Relaxed structures: ScMo5

In ScMo5, every Mo atom was replaced by V, Ta or W. Each began in the structure of ScMo5, and the atoms and the lattice relaxed within its symmetry.

ScMo5 (Cmmm), relaxed in HSE06 (our DFT code):
{"group": "Cmmm", "cell": {"a": 4.435, "b": 9.657, "c": 4.486}, "sites": [["Mo", "2c", 0, 0.5, 0.5], ["Mo", "4i", 0, 0.3233, 0], ["Mo", "4j", 0, 0.173, 0.5], ["Sc", "2a", 0, 0, 0]]}

ScMo5 (Cmmm), relaxed in HSE03+SOC (our DFT code):
{"group": "Cmmm", "cell": {"a": 4.44, "b": 9.654, "c": 4.49}, "sites": [["Mo", "2c", 0, 0.5, 0.5], ["Mo", "4i", 0, 0.3234, 0], ["Mo", "4j", 0, 0.1728, 0.5], ["Sc", "2a", 0, 0, 0]]}

ScMo5 (Cmmm), relaxed in vdW-DF (SIESTA):
{"group": "Cmmm", "cell": {"a": 4.528, "b": 9.81, "c": 4.563}, "sites": [["Mo", "2c", 0, 0.5, 0.5], ["Mo", "4i", 0, 0.324, 0], ["Mo", "4j", 0, 0.1719, 0.5], ["Sc", "2a", 0, 0, 0]]}

ScV5 (Cmmm), unstable to distortion according to a learned potential, relaxed in PBEsol (our DFT code):
{"group": "Cmmm", "cell": {"a": 4.349, "b": 9.229, "c": 4.276}, "sites": [["Sc", "2a", 0, 0, 0], ["V", "2c", 0, 0.5, 0.5], ["V", "4i", 0, 0.3221, 0], ["V", "4j", 0, 0.1881, 0.5]]}

ScV5 (Cmmm), unstable to distortion according to a learned potential, relaxed in HSE06 (our DFT code):
{"group": "Cmmm", "cell": {"a": 4.425, "b": 9.187, "c": 4.344}, "sites": [["Sc", "2a", 0, 0, 0], ["V", "2c", 0, 0.5, 0.5], ["V", "4i", 0, 0.3214, 0], ["V", "4j", 0, 0.1979, 0.5]]}

ScV5 (Cmmm), unstable to distortion according to a learned potential, relaxed in HSE03+SOC (our DFT code):
{"group": "Cmmm", "cell": {"a": 4.45, "b": 9.16, "c": 4.333}, "sites": [["Sc", "2a", 0, 0, 0], ["V", "2c", 0, 0.5, 0.5], ["V", "4i", 0, 0.323, 0], ["V", "4j", 0, 0.1976, 0.5]]}

ScV5 (Cmmm), unstable to distortion according to a learned potential, relaxed in vdW-DF (SIESTA):
{"group": "Cmmm", "cell": {"a": 4.457, "b": 9.453, "c": 4.403}, "sites": [["Sc", "2a", 0, 0, 0], ["V", "2c", 0, 0.5, 0.5], ["V", "4i", 0, 0.3201, 0], ["V", "4j", 0, 0.188, 0.5]]}

ScTa5 (Cmmm), relaxed in HSE06 (our DFT code):
{"group": "Cmmm", "cell": {"a": 4.761, "b": 9.874, "c": 4.808}, "sites": [["Sc", "2a", 0, 0, 0], ["Ta", "2c", 0, 0.5, 0.5], ["Ta", "4i", 0, 0.3255, 0], ["Ta", "4j", 0, 0.1778, 0.5]]}

ScTa5 (Cmmm), relaxed in HSE03+SOC (our DFT code):
{"group": "Cmmm", "cell": {"a": 4.76, "b": 9.878, "c": 4.803}, "sites": [["Sc", "2a", 0, 0, 0], ["Ta", "2c", 0, 0.5, 0.5], ["Ta", "4i", 0, 0.327, 0], ["Ta", "4j", 0, 0.1776, 0.5]]}

ScTa5 (Cmmm), relaxed in vdW-DF (SIESTA):
{"group": "Cmmm", "cell": {"a": 4.802, "b": 10.009, "c": 4.832}, "sites": [["Sc", "2a", 0, 0, 0], ["Ta", "2c", 0, 0.5, 0.5], ["Ta", "4i", 0, 0.3246, 0], ["Ta", "4j", 0, 0.1752, 0.5]]}

ScW5 (Cmmm), relaxed in HSE06 (our DFT code):
{"group": "Cmmm", "cell": {"a": 4.478, "b": 9.685, "c": 4.516}, "sites": [["Sc", "2a", 0, 0, 0], ["W", "2c", 0, 0.5, 0.5], ["W", "4i", 0, 0.3243, 0], ["W", "4j", 0, 0.1719, 0.5]]}

ScW5 (Cmmm), relaxed in HSE03+SOC (our DFT code):
{"group": "Cmmm", "cell": {"a": 4.491, "b": 9.693, "c": 4.523}, "sites": [["Sc", "2a", 0, 0, 0], ["W", "2c", 0, 0.5, 0.5], ["W", "4i", 0, 0.3245, 0], ["W", "4j", 0, 0.1716, 0.5]]}

ScW5 (Cmmm), relaxed in vdW-DF (SIESTA):
{"group": "Cmmm", "cell": {"a": 4.55, "b": 9.823, "c": 4.588}, "sites": [["Sc", "2a", 0, 0, 0], ["W", "2c", 0, 0.5, 0.5], ["W", "4i", 0, 0.3247, 0], ["W", "4j", 0, 0.171, 0.5]]}

ScV5 (Cmmm), held on the lattice of ScMo5, relaxed in r2SCAN (our DFT code):
{"group": "Cmmm", "cell": {"a": 4.464, "b": 9.68, "c": 4.501}, "sites": [["Sc", "2a", 0, 0, 0], ["V", "2c", 0, 0.5, 0.5], ["V", "4i", 0, 0.3156, 0], ["V", "4j", 0, 0.1926, 0.5]]}

ScV5 (Cmmm), held on the lattice of ScMo5, relaxed in PBEsol (our DFT code):
{"group": "Cmmm", "cell": {"a": 4.435, "b": 9.587, "c": 4.466}, "sites": [["Sc", "2a", 0, 0, 0], ["V", "2c", 0, 0.5, 0.5], ["V", "4i", 0, 0.3165, 0], ["V", "4j", 0, 0.1911, 0.5]]}

ScV5 (Cmmm), held on the lattice of ScMo5, relaxed in HSE06 (our DFT code):
{"group": "Cmmm", "cell": {"a": 4.435, "b": 9.657, "c": 4.487}, "sites": [["Sc", "2a", 0, 0, 0], ["V", "2c", 0, 0.5, 0.5], ["V", "4i", 0, 0.3163, 0], ["V", "4j", 0, 0.1998, 0.5]]}

ScV5 (Cmmm), held on the lattice of ScMo5, relaxed in HSE03+SOC (our DFT code):
{"group": "Cmmm", "cell": {"a": 4.44, "b": 9.655, "c": 4.49}, "sites": [["Sc", "2a", 0, 0, 0], ["V", "2c", 0, 0.5, 0.5], ["V", "4i", 0, 0.3165, 0], ["V", "4j", 0, 0.1995, 0.5]]}

ScV5 (Cmmm), held on the lattice of ScMo5, relaxed in vdW-DF (SIESTA):
{"group": "Cmmm", "cell": {"a": 4.528, "b": 9.809, "c": 4.563}, "sites": [["Sc", "2a", 0, 0, 0], ["V", "2c", 0, 0.5, 0.5], ["V", "4i", 0, 0.3154, 0], ["V", "4j", 0, 0.1902, 0.5]]}
